Tetragonal CuAu5As2 from first principles

CuAu5As2 was modelled from Cu3N (Pm-3m) by replacing N by As, then replacing 83.3% of the Cu by Au in an ordered pattern.

Method
Structure relaxed by r2SCAN in our DFT code. Also run on that structure: the hybrid HSE06 (our DFT code). Relaxed separately: PBEsol (our DFT code).

Computing times, on virtual CPUs of a shared AMD EPYC server
Method | k-points | One run
r2SCAN (our DFT code) | 6×6×6 | 64 s on 1 CPU
PBEsol (our DFT code) | 6×6×6 | 52 s on 1 CPU
r2SCAN0 (VASP) | 3×3×3 | not given
HSE06 (our DFT code) | 3×3×3 | 35 s on 2 CPUs
One run is the wall time to compute the 8-atom cell from scratch, at fixed geometry with those k-points, plus any analysis of its bands, orbitals and charges, which differs between methods.

A machine-learned potential finds that this structure, once disturbed, distorts and gains at least 201 meV per atom.

Structure
The crystal is tetragonal (I4/mmm). Its primitive cell in POSCAR format:
CuAu5As2
1.0
0 4.7167 4.8893
-4.8893 -4.7167 0
4.8893 -4.7167 0
As Au Cu
2 5 1
Direct
0.5 0.7409 0.2409
0.5 0.2591 0.7591
0.5 0 0
0.5 0.5 0.5
0.5 0 0.5
0 0.5 0
0 0 0.5
0.5 0.5 0

Properties
Property | Method and value
Band gap (eV) | r2SCAN gives 0.68, HSE06 gives 1.37, PBEsol gives 0.47
Formation energy (eV/atom) | r2SCAN gives 0.398, PBEsol gives 0.521
Volume per atom (Å³) | r2SCAN gives 28.19, PBEsol gives 27.58
Harmonic-mean electron mass (m_e) | r2SCAN gives 0.104, PBEsol gives 0.084

In r2SCAN the valence edge is mainly As p and Au d; the conduction edge is mainly Au s.

Stability
At 0 K, r2SCAN finds it unstable, with imaginary vibration at the zone centre (down to 93i cm⁻¹). In r2SCAN it is unstable against its elements.